Relaxed structures: CCl2F2

In CCl2F2, every C atom was replaced by Si or Ge. Each began in the structure of CCl2F2, and the atoms and the lattice relaxed within its symmetry.

CCl2F2 (Fdd2), relaxed in rev-vdW-DF2 (VASP):
{"group": "Fdd2", "cell": {"a": 10.087, "b": 14.826, "c": 5.082}, "sites": [["C", "8a", 0, 0, 0.9999], ["Cl", "16b", 0.1149, 0.2145, 0.4421], ["F", "16b", 0.0393, 0.0688, 0.8399]]}

CCl2F2 (Fdd2), relaxed in PBEsol+D3(BJ) (SIESTA):
{"group": "Fdd2", "cell": {"a": 9.85, "b": 14.263, "c": 5.088}, "sites": [["C", "8a", 0, 0, 0.0008], ["Cl", "16b", 0.1111, 0.287, 0.0576], ["F", "16b", 0.0406, 0.4285, 0.66]]}

GeCl2F2 (Fdd2), relaxed in r2SCAN+D3(BJ) (VASP) (doubtful):
{"group": "Fdd2", "cell": {"a": 10.232, "b": 14.604, "c": 6.221}, "sites": [["Cl", "16b", 0.0905, 0.2969, 0.0638], ["F", "16b", 0.0504, 0.4135, 0.6588], ["Ge", "8a", 0, 0, 0.9908]]}

GeCl2F2 (Fdd2), relaxed in rev-vdW-DF2 (VASP):
{"group": "Fdd2", "cell": {"a": 10.341, "b": 14.722, "c": 6.259}, "sites": [["Cl", "16b", 0.091, 0.2027, 0.4369], ["F", "16b", 0.0509, 0.0864, 0.8405], ["Ge", "8a", 0, 0, 0.0093]]}

GeCl2F2 (Fdd2), relaxed in PBEsol+D3(BJ) (SIESTA):
{"group": "Fdd2", "cell": {"a": 10.035, "b": 14.019, "c": 6.296}, "sites": [["Cl", "16b", 0.0846, 0.1986, 0.4356], ["F", "16b", 0.0545, 0.091, 0.8416], ["Ge", "8a", 0, 0, 0.0095]]}
